Relaxed structures: Zr

The crystal structure of Zr was changed from hcp to bcc or fcc. The composition was held, and the atoms and the lattice relaxed within each structure's symmetry.

Zr (P63/mmc), relaxed in MS2 (VASP):
{"group": "P6_3/mmc", "cell": {"a": 3.228, "c": 5.138}, "sites": [["Zr", "2c", "1/3", "2/3", 0.25]]}

Zr (Fm-3m), relaxed in MS2 (VASP):
{"group": "Fm-3m", "cell": {"a": 4.51}, "sites": [["Zr", "4a", 0, 0, 0]]}
